Relaxed structures: PdNiGa2

In PdNiGa2, every Ga atom was replaced by Si or Sn. Each began in the structure of PdNiGa2, and the atoms and the lattice relaxed within its symmetry.

PdNiGa2 (P4/mmm), relaxed in PBEsol:
{"group": "P4/mmm", "cell": {"a": 2.943, "c": 6.05}, "sites": [["Ga", "2h", 0.5, 0.5, 0.2289], ["Ni", "1a", 0, 0, 0], ["Pd", "1b", 0, 0, 0.5]]}

PdNiSi2 (P4/mmm), unstable to distortion according to a learned potential, relaxed in PBEsol (doubtful: it relaxed to a cell whose proportions differ from the given one's by over 8%):
{"group": "P4/mmm", "cell": {"a": 2.851, "c": 6.111}, "sites": [["Ni", "1a", 0, 0, 0], ["Pd", "1b", 0, 0, 0.5], ["Si", "2h", 0.5, 0.5, 0.2256]]}

PdNiSn2 (P4/mmm), unstable to distortion according to a learned potential, relaxed in PBEsol:
{"group": "P4/mmm", "cell": {"a": 3.186, "c": 6.677}, "sites": [["Ni", "1a", 0, 0, 0], ["Pd", "1b", 0, 0, 0.5], ["Sn", "2h", 0.5, 0.5, 0.2358]]}

PdNiSi2 (P4/mmm), held on the lattice of PdNiGa2, relaxed in r2SCAN:
{"group": "P4/mmm", "cell": {"a": 2.941, "c": 6.101}, "sites": [["Ni", "1a", 0, 0, 0], ["Pd", "1b", 0, 0, 0.5], ["Si", "2h", 0.5, 0.5, 0.2232]]}

PdNiSi2 (P4/mmm), held on the lattice of PdNiGa2, relaxed in PBEsol:
{"group": "P4/mmm", "cell": {"a": 2.943, "c": 6.05}, "sites": [["Ni", "1a", 0, 0, 0], ["Pd", "1b", 0, 0, 0.5], ["Si", "2h", 0.5, 0.5, 0.2259]]}
